Relaxed structures from a DFT study of Al on Zr's site in ZrO2 (Pca21)

They can include metastable forms and reference structures, such as a clean host or a free molecule. Learned potentials proposed many of the starting structures, and made any amorphous part.

A periodic cell (AlO64Zr31, charge +1), relaxed in r2SCAN:
96
Lattice="10.5722 0 0 5.2861 -10.1442 0 5.2861 0 -10.1948" pbc="T T T"
Zr 16.032 -8.962 -10.175
Zr 18.696 -6.309 -10.171
Zr 10.761 -3.931 -10.181
Zr 13.355 -1.25 -10.127
Zr 8.167 -1.311 -10.037
Al 10.802 -8.715 -9.921
O 6.724 -0.075 -9.126
O 19.996 -9.837 -8.99
O 14.714 -9.996 -8.89
O 12.027 -5.269 -8.908
O 17.29 -5.237 -8.91
O 9.368 -4.857 -8.886
O 14.661 -4.888 -8.917
O 12.047 -0.184 -8.865
O 6.099 -2.786 -8.476
O 16.611 -7.929 -8.428
O 13.969 -7.286 -8.408
O 11.348 -2.863 -8.393
O 13.986 -2.185 -8.385
O 11.304 -7.928 -8.339
O 8.63 -7.209 -8.308
O 8.717 -2.208 -8.284
Zr 13.092 -8.969 -7.69
Zr 15.725 -6.251 -7.652
Zr 5.149 -1.108 -7.75
Zr 18.393 -8.937 -7.645
Zr 10.425 -6.241 -7.632
Zr 7.763 -3.92 -7.617
Zr 13.084 -3.902 -7.639
Zr 10.498 -1.185 -7.58
O 6.539 -0.194 -6.466
O 9.18 -9.959 -6.391
O 14.457 -9.959 -6.379
O 11.823 -5.261 -6.369
O 6.505 -5.244 -6.359
O 14.45 -4.897 -6.357
O 9.162 -4.876 -6.346
O 11.828 -0.176 -6.276
O 15.168 -7.29 -5.853
O 12.521 -2.863 -5.853
O 4.596 -2.178 -5.87
O 12.539 -7.98 -5.827
O 7.238 -7.946 -5.826
O 9.88 -7.256 -5.815
O 7.221 -2.884 -5.826
O 9.9 -2.18 -5.782
Zr 10.741 -8.973 -5.154
Zr 16.028 -8.946 -5.06
Zr 13.409 -6.278 -5.105
Zr 8.09 -6.25 -5.101
Zr 5.44 -3.86 -5.068
Zr 10.76 -3.907 -5.111
Zr 8.094 -1.178 -5.142
Zr 13.416 -1.186 -5.077
O 6.695 -0.205 -3.862
O 14.635 -9.976 -3.829
O 9.372 -9.942 -3.816
O 6.737 -5.255 -3.803
O 12.032 -5.29 -3.818
O 9.389 -4.896 -3.806
O 14.676 -4.935 -3.792
O 12.029 -0.226 -3.606
O 6.044 -7.908 -3.319
O 11.28 -7.946 -3.328
O 13.959 -7.299 -3.274
O 8.659 -7.25 -3.288
O 6.01 -2.881 -3.25
O 11.318 -2.929 -3.321
O 3.411 -2.259 -3.343
O 8.641 -2.232 -3.33
Zr 12.975 -8.931 -2.626
Zr 13.085 -3.919 -2.564
Zr 10.348 -1.314 -2.623
Zr 7.799 -8.86 -2.527
Zr 5.128 -6.314 -2.477
Zr 10.437 -6.241 -2.549
Zr 7.774 -3.921 -2.546
Zr 5.094 -1.202 -2.539
O 8.955 -10.097 -1.259
O 14.311 -10.048 -1.308
O 6.52 -5.302 -1.254
O 11.788 -5.226 -1.259
O 9.142 -4.944 -1.258
O 6.479 -0.182 -1.265
O 15.767 -9.817 -1.232
O 3.852 -4.915 -1.241
O 1.872 -2.734 -0.863
O 12.469 -7.931 -0.791
O 9.786 -7.374 -0.809
O 9.824 -2.227 -0.777
O 7.118 -8.07 -0.686
O 7.231 -2.909 -0.725
O 4.599 -2.248 -0.712
O 4.597 -7.298 -0.567
Zr 8.075 -6.319 -0.006
Zr 10.739 -3.884 -0.008

A periodic cell (AlO64Zr31, charge +1), relaxed in r2SCAN:
96
Lattice="10.5722 0 0 5.2861 -10.1442 0 5.2861 0 -10.1948" pbc="T T T"
Zr 8.073 -1.174 -10.167
Zr 13.408 -6.178 -10.067
O 11.872 -8.011 -9.634
O 20.045 -9.858 -9.06
O 14.677 -9.963 -8.935
O 17.289 -5.261 -8.929
O 11.978 -5.23 -8.86
O 14.618 -4.876 -8.931
O 9.344 -4.841 -8.93
O 12.043 -0.155 -8.937
O 6.787 -0.323 -8.827
O 16.603 -7.934 -8.416
O 8.687 -7.235 -8.405
O 5.993 -2.91 -8.377
O 11.32 -2.852 -8.415
O 8.684 -2.205 -8.382
O 13.941 -2.129 -8.371
O 13.981 -7.233 -8.309
O 11.387 -7.894 -8.232
Zr 13.11 -9.013 -7.681
Zr 18.391 -8.939 -7.691
Zr 7.753 -3.864 -7.656
Zr 10.447 -1.19 -7.652
Zr 5.18 -1.126 -7.721
Zr 15.737 -6.257 -7.632
Zr 10.361 -6.116 -7.615
Zr 13.067 -3.835 -7.623
O 14.465 -9.956 -6.379
O 9.195 -9.946 -6.446
O 6.521 -5.254 -6.356
O 9.148 -4.863 -6.357
O 14.449 -4.874 -6.378
O 6.533 -0.181 -6.357
O 11.829 -0.177 -6.393
O 11.788 -5.22 -6.345
O 9.87 -7.26 -5.873
O 4.603 -2.188 -5.854
O 7.247 -7.965 -5.847
O 12.527 -7.958 -5.831
O 15.192 -7.256 -5.812
O 7.234 -2.878 -5.816
O 12.508 -2.87 -5.83
O 9.888 -2.183 -5.833
Zr 13.432 -1.193 -5.174
Zr 16.033 -8.965 -5.12
Zr 10.772 -8.942 -5.135
Zr 8.084 -6.268 -5.097
Zr 13.383 -6.253 -5.124
Zr 5.453 -3.882 -5.098
Zr 10.737 -3.869 -5.059
Zr 8.11 -1.186 -5.098
O 9.356 -9.968 -3.87
O 14.673 -9.968 -3.827
O 6.723 -5.265 -3.809
O 12.011 -5.266 -3.81
O 9.37 -4.927 -3.806
O 14.651 -4.896 -3.823
O 6.725 -0.193 -3.817
O 12.018 -0.25 -3.841
O 6.058 -7.963 -3.278
O 11.261 -7.955 -3.296
O 8.629 -7.297 -3.291
O 13.93 -7.288 -3.338
O 6.017 -2.899 -3.253
O 11.289 -2.886 -3.256
O 3.373 -2.211 -3.325
O 8.677 -2.216 -3.277
Zr 7.805 -9.059 -2.689
Zr 13.04 -8.95 -2.574
Zr 5.107 -6.305 -2.566
Zr 7.789 -3.914 -2.555
Zr 13.07 -3.894 -2.57
Zr 5.123 -1.214 -2.563
Zr 10.396 -6.276 -2.534
Zr 10.424 -1.166 -2.531
O 9.072 -9.986 -1.302
O 14.357 -9.992 -1.308
O 11.788 -5.261 -1.266
O 3.881 -4.931 -1.273
O 6.458 -0.196 -1.27
O 6.396 -9.978 -1.248
O 6.542 -5.398 -1.229
O 9.173 -4.885 -1.247
O 12.396 -7.903 -0.787
O 4.495 -7.436 -0.841
O 9.6 -7.382 -0.765
O 1.914 -2.817 -0.783
O 7.241 -2.93 -0.732
O 4.579 -2.215 -0.745
O 9.892 -2.16 -0.715
Al 5.11 -9.046 -0.252
Zr 10.733 -8.969 -0.019
Zr 13.398 -6.285 -0.019
Zr 5.459 -3.894 -0.027
Zr 10.759 -3.875 -0.02
Zr 8.084 -1.201 -0.012

A periodic cell (AlO64Zr31, charge +1), relaxed in HSE06:
96
Lattice="10.5722 0 0 5.2861 -10.1442 0 5.2861 0 -10.1948" pbc="T T T"
Zr 16.006 -8.937 -10.183
Zr 10.718 -3.889 -10.172
Zr 15.996 -3.835 -10.178
Zr 8.082 -1.197 -10.184
Zr 18.504 -6.198 -10.084
Zr 13.4 -6.13 -10.139
Al 10.938 -9.185 -9.842
O 20.061 -9.964 -9.028
O 14.693 -9.968 -8.926
O 12 -5.23 -8.882
O 17.265 -5.191 -8.862
O 9.349 -4.888 -8.894
O 14.635 -4.873 -8.895
O 6.783 -0.161 -8.876
O 12.047 -0.123 -8.911
O 16.614 -7.853 -8.458
O 8.697 -7.286 -8.472
O 11.313 -7.988 -8.379
O 13.943 -7.263 -8.409
O 6.016 -2.836 -8.383
O 11.299 -2.844 -8.413
O 8.658 -2.193 -8.39
O 13.93 -2.175 -8.358
Zr 18.375 -8.935 -7.671
Zr 13.073 -8.919 -7.599
Zr 10.42 -6.287 -7.64
Zr 15.678 -6.248 -7.6
Zr 7.783 -3.842 -7.588
Zr 13.032 -3.846 -7.598
Zr 5.126 -1.178 -7.641
Zr 10.418 -1.182 -7.637
O 9.127 -9.969 -6.405
O 14.431 -9.978 -6.375
O 6.492 -0.163 -6.351
O 11.784 -0.175 -6.361
O 6.463 -5.228 -6.34
O 11.749 -5.239 -6.335
O 9.105 -4.926 -6.347
O 14.391 -4.898 -6.34
O 17.767 -7.918 -5.929
O 9.832 -7.301 -5.867
O 15.112 -7.29 -5.862
O 9.838 -2.229 -5.869
O 12.493 -7.924 -5.815
O 7.197 -2.853 -5.824
O 12.471 -2.86 -5.827
O 4.548 -2.195 -5.839
Zr 10.727 -8.961 -5.094
Zr 16.017 -8.963 -5.118
Zr 8.078 -6.285 -5.089
Zr 13.366 -6.251 -5.053
Zr 5.433 -3.858 -5.089
Zr 10.714 -3.875 -5.051
Zr 8.102 -1.176 -5.083
Zr 13.375 -1.19 -5.107
O 14.663 -9.965 -3.851
O 9.342 -9.978 -3.831
O 6.718 -5.237 -3.804
O 12.02 -5.249 -3.779
O 9.362 -4.929 -3.801
O 14.667 -4.891 -3.8
O 6.708 -0.184 -3.815
O 12.001 -0.193 -3.79
O 6.068 -7.902 -3.416
O 11.28 -7.922 -3.306
O 8.637 -7.314 -3.301
O 6.001 -2.857 -3.291
O 3.348 -2.229 -3.306
O 8.668 -2.226 -3.325
O 14.007 -7.293 -3.25
O 11.291 -2.878 -3.249
Zr 7.725 -9.006 -2.581
Zr 13.039 -8.966 -2.561
Zr 5.201 -6.243 -2.624
Zr 10.376 -6.276 -2.54
Zr 13.038 -3.892 -2.518
Zr 7.758 -3.847 -2.539
Zr 5.096 -1.195 -2.548
Zr 10.387 -1.137 -2.488
O 14.237 -10.115 -1.395
O 9.046 -9.985 -1.272
O 6.478 -5.22 -1.257
O 6.379 -0.135 -1.258
O 3.838 -5.16 -1.238
O 11.707 -5.243 -1.222
O 9.117 -4.867 -1.248
O 1.127 -0.101 -1.157
O 12.563 -7.901 -0.757
O 6.968 -7.786 -0.801
O 5.493 -7.703 -0.788
O 9.715 -7.318 -0.767
O 7.189 -2.848 -0.751
O 4.52 -2.273 -0.786
O 1.927 -2.89 -0.728
O 9.84 -2.208 -0.732
Zr 8.075 -1.171 -0.002

A periodic cell (AlO64Zr31, net moment 1 μB), relaxed in HSE06:
96
Lattice="10.5722 0 0 5.2861 -10.1442 0 5.2861 0 -10.1948" pbc="T T T"
Zr 16.016 -8.951 -10.172
Zr 13.361 -6.253 -10.164
Zr 10.735 -3.884 -10.187
Zr 16.003 -3.877 -10.184
Zr 8.063 -1.195 -10.179
Zr 18.617 -6.243 -10.114
Al 10.988 -8.996 -9.943
O 20.085 -9.927 -9.069
O 14.699 -9.977 -8.923
O 12.032 -5.226 -8.896
O 17.315 -5.219 -8.895
O 9.393 -4.9 -8.904
O 14.671 -4.888 -8.894
O 6.781 -0.104 -8.91
O 12.063 -0.141 -8.915
O 11.301 -7.937 -8.374
O 16.609 -7.898 -8.415
O 13.954 -7.271 -8.381
O 8.655 -7.238 -8.354
O 6.037 -2.825 -8.414
O 11.319 -2.841 -8.419
O 8.668 -2.199 -8.396
O 13.959 -2.172 -8.38
Zr 18.384 -8.935 -7.671
Zr 5.143 -1.137 -7.701
Zr 13.079 -8.928 -7.607
Zr 10.432 -6.27 -7.616
Zr 15.7 -6.251 -7.618
Zr 7.784 -3.859 -7.612
Zr 13.064 -3.853 -7.624
Zr 10.436 -1.182 -7.643
O 9.149 -9.958 -6.418
O 14.442 -9.97 -6.381
O 6.476 -5.224 -6.355
O 14.408 -4.892 -6.352
O 6.501 -0.164 -6.373
O 11.798 -0.172 -6.363
O 11.771 -5.226 -6.346
O 9.118 -4.905 -6.347
O 7.218 -7.931 -5.874
O 4.565 -2.185 -5.859
O 9.854 -2.216 -5.876
O 12.502 -7.929 -5.818
O 9.856 -7.277 -5.814
O 15.135 -7.279 -5.843
O 7.205 -2.856 -5.844
O 12.489 -2.85 -5.842
Zr 10.733 -8.969 -5.09
Zr 16.034 -8.962 -5.109
Zr 8.087 -6.274 -5.078
Zr 13.375 -6.248 -5.074
Zr 10.729 -3.866 -5.06
Zr 5.439 -3.846 -5.096
Zr 8.108 -1.182 -5.097
Zr 13.389 -1.175 -5.101
O 14.666 -9.967 -3.861
O 9.364 -9.981 -3.836
O 6.717 -5.242 -3.805
O 12.023 -5.246 -3.797
O 9.374 -4.925 -3.808
O 14.667 -4.898 -3.812
O 6.723 -0.187 -3.826
O 12.011 -0.173 -3.78
O 8.665 -2.25 -3.355
O 6.014 -7.911 -3.345
O 11.274 -7.937 -3.291
O 8.613 -7.29 -3.251
O 13.956 -7.279 -3.268
O 6 -2.86 -3.294
O 11.292 -2.872 -3.272
O 3.356 -2.23 -3.318
Zr 13.042 -8.974 -2.564
Zr 5.143 -6.253 -2.598
Zr 7.683 -8.954 -2.482
Zr 10.386 -6.274 -2.537
Zr 7.769 -3.869 -2.545
Zr 13.039 -3.888 -2.527
Zr 5.093 -1.19 -2.548
Zr 10.393 -1.147 -2.5
O 8.929 -0.027 -1.43
O 9.039 -10.004 -1.268
O 6.446 -5.27 -1.252
O 3.829 -5.043 -1.255
O 9.095 -4.919 -1.257
O 6.376 -0.131 -1.265
O 11.738 -5.25 -1.243
O 1.063 -0.083 -1.177
O 1.918 -2.865 -0.756
O 7.192 -2.86 -0.766
O 4.528 -2.254 -0.774
O 9.837 -2.253 -0.754
O 12.593 -7.931 -0.733
O 4.713 -7.611 -0.693
O 9.829 -7.307 -0.743
O 7.11 -7.924 -0.649
Zr 8.095 -1.182 -0.007

A periodic cell (AlO64Zr31, charge -1), relaxed in HSE06:
96
Lattice="10.5722 0 0 5.2861 -10.1442 0 5.2861 0 -10.1948" pbc="T T T"
Zr 16.004 -8.95 -10.183
Zr 13.36 -6.263 -10.173
Zr 18.718 -6.34 -10.164
Zr 10.736 -3.876 -10.183
Zr 16.032 -3.898 -10.191
Zr 8.041 -1.177 -10.168
Al 10.901 -8.83 -10.03
O 20.052 -9.883 -9.069
O 14.671 -9.974 -8.921
O 12.043 -5.215 -8.894
O 17.326 -5.245 -8.909
O 9.406 -4.9 -8.893
O 14.679 -4.88 -8.895
O 12.039 -0.156 -8.919
O 6.756 -0.107 -8.91
O 11.304 -7.91 -8.411
O 16.591 -7.928 -8.39
O 13.956 -7.266 -8.379
O 6.039 -2.829 -8.418
O 11.323 -2.841 -8.4
O 8.662 -2.207 -8.394
O 13.956 -2.153 -8.367
O 8.649 -7.245 -8.332
Zr 18.371 -8.949 -7.673
Zr 5.146 -1.118 -7.724
Zr 13.063 -8.936 -7.636
Zr 10.436 -6.259 -7.62
Zr 15.713 -6.253 -7.634
Zr 7.776 -3.886 -7.634
Zr 13.075 -3.856 -7.622
Zr 10.42 -1.181 -7.648
O 9.154 -9.962 -6.421
O 14.434 -9.973 -6.385
O 6.484 -5.237 -6.355
O 11.78 -5.225 -6.353
O 6.499 -0.164 -6.377
O 11.8 -0.18 -6.367
O 9.125 -4.902 -6.346
O 14.423 -4.895 -6.347
O 7.229 -7.943 -5.852
O 4.579 -2.193 -5.855
O 9.864 -2.213 -5.87
O 12.501 -7.928 -5.836
O 9.868 -7.275 -5.813
O 15.146 -7.289 -5.844
O 7.212 -2.869 -5.84
O 12.501 -2.859 -5.83
Zr 10.739 -8.965 -5.091
Zr 16.037 -8.969 -5.106
Zr 8.09 -6.272 -5.071
Zr 13.398 -6.256 -5.073
Zr 5.443 -3.87 -5.075
Zr 10.737 -3.871 -5.062
Zr 8.109 -1.193 -5.097
Zr 13.402 -1.181 -5.104
O 14.674 -9.978 -3.86
O 9.37 -9.985 -3.836
O 6.743 -5.239 -3.803
O 12.027 -5.25 -3.81
O 9.386 -4.928 -3.807
O 14.678 -4.93 -3.786
O 6.729 -0.186 -3.825
O 12.021 -0.188 -3.785
O 8.666 -2.254 -3.352
O 5.998 -7.927 -3.329
O 11.266 -7.946 -3.296
O 8.616 -7.292 -3.255
O 13.926 -7.293 -3.276
O 6.004 -2.864 -3.285
O 11.29 -2.876 -3.273
O 3.364 -2.236 -3.319
Zr 13.034 -8.978 -2.542
Zr 7.683 -8.947 -2.479
Zr 5.116 -6.329 -2.47
Zr 10.398 -6.277 -2.533
Zr 7.772 -3.883 -2.541
Zr 13.05 -3.9 -2.536
Zr 5.093 -1.199 -2.542
Zr 10.397 -1.152 -2.491
O 8.923 -0.032 -1.431
O 9.042 -10.008 -1.272
O 11.766 -5.252 -1.267
O 9.114 -4.92 -1.259
O 6.373 -0.156 -1.263
O 6.47 -5.249 -1.247
O 3.836 -4.968 -1.239
O 1.037 -0.044 -1.191
O 7.196 -2.859 -0.757
O 1.911 -2.84 -0.773
O 4.534 -2.236 -0.753
O 12.479 -7.951 -0.74
O 7.173 -7.928 -0.674
O 4.593 -7.44 -0.681
O 9.832 -7.293 -0.74
O 9.843 -2.259 -0.74
Zr 8.097 -1.18 -0.01

A periodic cell (AlO64Zr31, charge +1), relaxed in DD-RSH-CAM:
96
Lattice="10.5722 0 0 5.2861 -10.1442 0 5.2861 0 -10.1948" pbc="T T T"
Zr 16.005 -8.929 -10.163
Zr 10.716 -3.877 -10.156
Zr 15.996 -3.833 -10.16
Zr 8.07 -1.202 -10.175
Zr 13.361 -1.18 -10.182
Zr 18.492 -6.202 -10.071
Zr 13.398 -6.14 -10.122
Al 10.955 -9.178 -9.821
O 20.096 -9.988 -9.035
O 14.722 -9.989 -8.924
O 12.018 -5.213 -8.874
O 9.376 -4.91 -8.894
O 14.656 -4.895 -8.889
O 6.808 -0.129 -8.869
O 12.082 -0.096 -8.903
O 17.285 -5.171 -8.848
O 16.635 -7.827 -8.482
O 8.712 -7.302 -8.487
O 11.332 -7.968 -8.396
O 13.957 -7.285 -8.43
O 6.033 -2.806 -8.407
O 11.316 -2.819 -8.434
O 8.674 -2.216 -8.415
O 13.949 -2.2 -8.384
Zr 18.377 -8.918 -7.65
Zr 13.08 -8.909 -7.577
Zr 10.419 -6.291 -7.623
Zr 15.683 -6.254 -7.589
Zr 7.786 -3.837 -7.574
Zr 13.033 -3.842 -7.586
Zr 5.127 -1.181 -7.632
Zr 10.418 -1.188 -7.621
O 9.101 -9.989 -6.403
O 14.406 -10 -6.368
O 11.757 -0.157 -6.353
O 6.43 -5.204 -6.328
O 11.72 -5.216 -6.326
O 9.077 -4.942 -6.34
O 14.364 -4.917 -6.337
O 6.461 -0.139 -6.349
O 17.749 -7.892 -5.949
O 9.81 -7.329 -5.893
O 15.093 -7.315 -5.884
O 12.451 -2.836 -5.851
O 9.817 -2.254 -5.892
O 4.523 -2.218 -5.862
O 12.474 -7.902 -5.834
O 7.173 -2.827 -5.85
Zr 10.723 -8.956 -5.08
Zr 16.01 -8.957 -5.106
Zr 8.072 -6.287 -5.075
Zr 5.426 -3.848 -5.071
Zr 8.094 -1.182 -5.069
Zr 13.366 -1.194 -5.094
Zr 13.363 -6.257 -5.04
Zr 10.71 -3.869 -5.031
O 14.689 -9.988 -3.85
O 9.358 -9.994 -3.827
O 6.737 -5.226 -3.785
O 12.046 -5.231 -3.767
O 9.386 -4.952 -3.794
O 14.69 -4.912 -3.797
O 6.729 -0.164 -3.809
O 12.017 -0.174 -3.778
O 6.081 -7.885 -3.433
O 8.682 -2.25 -3.351
O 11.299 -7.897 -3.328
O 8.657 -7.34 -3.329
O 14.023 -7.317 -3.272
O 11.307 -2.86 -3.264
O 6.015 -2.834 -3.309
O 3.364 -2.251 -3.33
Zr 7.729 -9 -2.568
Zr 5.209 -6.245 -2.614
Zr 13.039 -8.962 -2.55
Zr 10.375 -6.284 -2.524
Zr 13.045 -3.886 -2.502
Zr 7.763 -3.838 -2.523
Zr 5.098 -1.194 -2.533
Zr 10.388 -1.148 -2.473
O 8.927 -0.003 -1.4
O 9.02 -10.008 -1.27
O 6.353 -0.109 -1.252
O 3.811 -5.188 -1.24
O 6.452 -5.198 -1.245
O 11.685 -5.23 -1.212
O 9.094 -4.885 -1.238
O 1.096 -0.087 -1.137
O 12.556 -7.884 -0.78
O 6.983 -7.774 -0.828
O 5.531 -7.719 -0.789
O 9.71 -7.34 -0.786
O 7.171 -2.821 -0.774
O 4.499 -2.295 -0.808
O 9.824 -2.233 -0.751
O 1.91 -2.872 -0.747

A periodic cell (AlO64Zr31, net moment 1 μB), relaxed in DD-RSH-CAM:
96
Lattice="10.5722 0 0 5.2861 -10.1442 0 5.2861 0 -10.1948" pbc="T T T"
Zr 16.017 -8.942 -10.155
Zr 10.738 -3.879 -10.168
Zr 16 -3.87 -10.168
Zr 8.066 -1.204 -10.164
Zr 13.385 -1.187 -10.189
Zr 13.358 -6.273 -10.148
Zr 18.603 -6.248 -10.096
Al 11.012 -9.003 -9.935
O 20.121 -9.951 -9.073
O 14.732 -9.999 -8.92
O 12.059 -5.209 -8.887
O 17.334 -5.196 -8.884
O 9.418 -4.921 -8.903
O 14.696 -4.905 -8.885
O 6.811 -0.083 -8.907
O 12.095 -0.117 -8.907
O 11.313 -7.915 -8.406
O 16.625 -7.871 -8.436
O 8.665 -7.252 -8.363
O 13.975 -7.288 -8.395
O 6.057 -2.796 -8.439
O 11.338 -2.819 -8.437
O 8.686 -2.223 -8.416
O 13.979 -2.196 -8.408
Zr 5.144 -1.137 -7.694
Zr 13.08 -8.918 -7.596
Zr 18.378 -8.919 -7.646
Zr 10.434 -6.278 -7.605
Zr 15.704 -6.252 -7.601
Zr 7.787 -3.853 -7.597
Zr 13.069 -3.848 -7.612
Zr 10.438 -1.189 -7.627
O 9.121 -9.976 -6.417
O 14.416 -9.987 -6.377
O 6.477 -0.141 -6.372
O 6.45 -5.2 -6.345
O 11.746 -5.208 -6.336
O 9.093 -4.923 -6.343
O 14.379 -4.913 -6.346
O 11.77 -0.153 -6.348
O 7.196 -7.908 -5.886
O 15.119 -7.3 -5.858
O 7.19 -2.833 -5.865
O 12.473 -2.825 -5.865
O 4.546 -2.205 -5.884
O 9.837 -2.239 -5.897
O 12.486 -7.905 -5.844
O 9.838 -7.301 -5.838
Zr 10.728 -8.967 -5.082
Zr 16.028 -8.956 -5.085
Zr 8.087 -6.278 -5.064
Zr 13.369 -6.253 -5.06
Zr 5.433 -3.833 -5.088
Zr 8.105 -1.187 -5.084
Zr 13.386 -1.177 -5.087
Zr 10.726 -3.86 -5.046
O 14.686 -9.988 -3.857
O 9.394 -10.009 -3.84
O 6.74 -5.227 -3.794
O 12.045 -5.226 -3.789
O 9.394 -4.942 -3.802
O 14.689 -4.913 -3.813
O 6.743 -0.17 -3.825
O 12.034 -0.153 -3.765
O 8.677 -2.271 -3.375
O 6.021 -7.891 -3.347
O 11.288 -7.916 -3.318
O 8.628 -7.31 -3.272
O 13.972 -7.299 -3.283
O 6.014 -2.842 -3.316
O 11.305 -2.85 -3.294
O 3.368 -2.253 -3.342
Zr 13.031 -8.97 -2.557
Zr 5.145 -6.241 -2.6
Zr 7.681 -8.938 -2.451
Zr 10.388 -6.281 -2.521
Zr 7.771 -3.861 -2.528
Zr 13.04 -3.88 -2.514
Zr 5.092 -1.2 -2.536
Zr 10.394 -1.149 -2.486
O 8.902 -0.045 -1.438
O 9.016 -10.038 -1.274
O 3.799 -5.07 -1.257
O 9.064 -4.945 -1.251
O 6.349 -0.112 -1.263
O 6.415 -5.262 -1.238
O 11.71 -5.228 -1.235
O 1.033 -0.065 -1.168
O 12.582 -7.912 -0.758
O 9.827 -7.325 -0.762
O 1.902 -2.843 -0.777
O 7.179 -2.842 -0.785
O 4.513 -2.285 -0.796
O 9.82 -2.276 -0.779
O 7.14 -7.927 -0.655
O 4.691 -7.62 -0.676

A periodic cell (AlO64Zr31, charge -1), relaxed in DD-RSH-CAM:
96
Lattice="10.5722 0 0 5.2861 -10.1442 0 5.2861 0 -10.1948" pbc="T T T"
Zr 15.999 -8.941 -10.165
Zr 13.356 -6.268 -10.156
Zr 10.735 -3.872 -10.165
Zr 16.029 -3.89 -10.176
Zr 13.376 -1.194 -10.186
Zr 18.712 -6.344 -10.142
Zr 8.044 -1.191 -10.149
Al 10.905 -8.825 -10.027
O 20.082 -9.905 -9.071
O 14.699 -9.997 -8.913
O 12.074 -5.196 -8.884
O 17.354 -5.222 -8.901
O 9.437 -4.921 -8.883
O 14.707 -4.898 -8.884
O 6.784 -0.096 -8.904
O 12.07 -0.131 -8.91
O 11.315 -7.893 -8.44
O 16.609 -7.901 -8.414
O 13.973 -7.29 -8.402
O 6.06 -2.8 -8.446
O 11.34 -2.817 -8.423
O 8.683 -2.234 -8.416
O 13.98 -2.178 -8.392
O 8.662 -7.261 -8.343
Zr 5.15 -1.119 -7.714
Zr 13.064 -8.93 -7.621
Zr 18.371 -8.937 -7.648
Zr 10.442 -6.269 -7.603
Zr 15.717 -6.256 -7.617
Zr 7.781 -3.881 -7.614
Zr 13.079 -3.847 -7.607
Zr 10.427 -1.189 -7.63
O 9.128 -9.982 -6.419
O 14.407 -9.994 -6.379
O 11.772 -0.16 -6.353
O 6.474 -0.142 -6.374
O 6.454 -5.216 -6.348
O 11.754 -5.204 -6.344
O 9.098 -4.923 -6.339
O 14.393 -4.914 -6.336
O 7.207 -7.918 -5.868
O 12.484 -7.9 -5.863
O 15.13 -7.309 -5.865
O 7.199 -2.846 -5.863
O 12.487 -2.833 -5.855
O 4.564 -2.217 -5.88
O 9.849 -2.236 -5.891
O 9.851 -7.3 -5.836
Zr 10.738 -8.962 -5.079
Zr 16.029 -8.962 -5.087
Zr 8.087 -6.274 -5.056
Zr 13.396 -6.264 -5.053
Zr 5.44 -3.862 -5.061
Zr 8.106 -1.202 -5.081
Zr 13.404 -1.187 -5.089
Zr 10.732 -3.863 -5.047
O 14.702 -10.002 -3.854
O 9.405 -10.014 -3.839
O 6.777 -5.215 -3.799
O 12.056 -5.227 -3.805
O 14.704 -4.95 -3.778
O 9.417 -4.948 -3.799
O 6.757 -0.165 -3.822
O 12.048 -0.165 -3.774
O 8.68 -2.278 -3.372
O 6.012 -7.905 -3.337
O 11.282 -7.919 -3.322
O 8.632 -7.314 -3.278
O 13.943 -7.318 -3.292
O 11.309 -2.853 -3.299
O 6.018 -2.838 -3.308
O 3.381 -2.263 -3.344
Zr 13.027 -8.971 -2.532
Zr 7.685 -8.941 -2.462
Zr 10.399 -6.282 -2.517
Zr 7.773 -3.876 -2.53
Zr 13.051 -3.893 -2.52
Zr 5.093 -1.206 -2.529
Zr 10.403 -1.158 -2.481
Zr 5.112 -6.337 -2.445
O 8.885 -0.072 -1.446
O 9.005 -10.036 -1.268
O 11.731 -5.225 -1.263
O 9.082 -4.939 -1.25
O 6.34 -0.128 -1.259
O 6.443 -5.233 -1.236
O 3.804 -4.991 -1.231
O 1.002 -0.019 -1.188
O 12.466 -7.927 -0.762
O 9.814 -7.317 -0.761
O 1.894 -2.816 -0.794
O 7.179 -2.839 -0.779
O 4.523 -2.265 -0.779
O 9.827 -2.279 -0.766
O 7.159 -7.905 -0.698
O 4.581 -7.455 -0.691
